LaNbS4 (I-4m2)

LaNbS4 was derived from ErNbS4 (I-4m2; itself made from TiO2 by substitution) by replacing Er by La.

VASP relaxed the cell in PBEsol, with PBE PAW potentials (S, Nb_sv, La), a 500 eV cutoff, Gaussian smearing of 0.1 eV. A copy was also relaxed with the machine-learned potential MACE-MPA-0.

Computing times, on virtual CPUs of a shared server
Method | k-points | One run
PBEsol (VASP) | 8×8×8 | 51 s on 8 CPUs
MACE-MPA-0 | n/a | under 1 s on 1 CPU
One run is the wall time to compute the 6-atom cell from scratch, at fixed geometry with those k-points, plus any analysis of its bands, orbitals and charges, which differs between methods.

A machine-learned potential finds that this structure, once disturbed, distorts and gains at least 148 meV per atom. The density of states is a broadened average over interpolated bands, and can be 20% or more from the value at the Fermi level itself. The formation energy's elemental references include the S8 molecule.

The crystal is tetragonal (I-4m2). Its primitive cell in extended XYZ format, in Å:
6
Lattice="-5.034 0 0 0 5.034 0 2.517 -2.517 -6.4937" pbc="T T T"
S -2.517 0 -0.88
S -2.517 2.517 -3.468
S -2.517 0 -5.614
S 0 0 -3.025
Nb -2.517 0 -3.247
La 0 0 0

Property | PBEsol | MACE-MPA-0
Formation energy (eV/atom) | −1.168 | −1.151
Volume per atom (Å³) | 27.43 | 28.82
Density of states at E_F (states/eV per atom) | 0.13 | n/a

It has no band gap in PBEsol, and the states at the Fermi level are mainly S p and Nb d.

At 0 K, MACE-MPA-0 finds it unstable, with imaginary vibration at the zone centre (down to 203i cm⁻¹).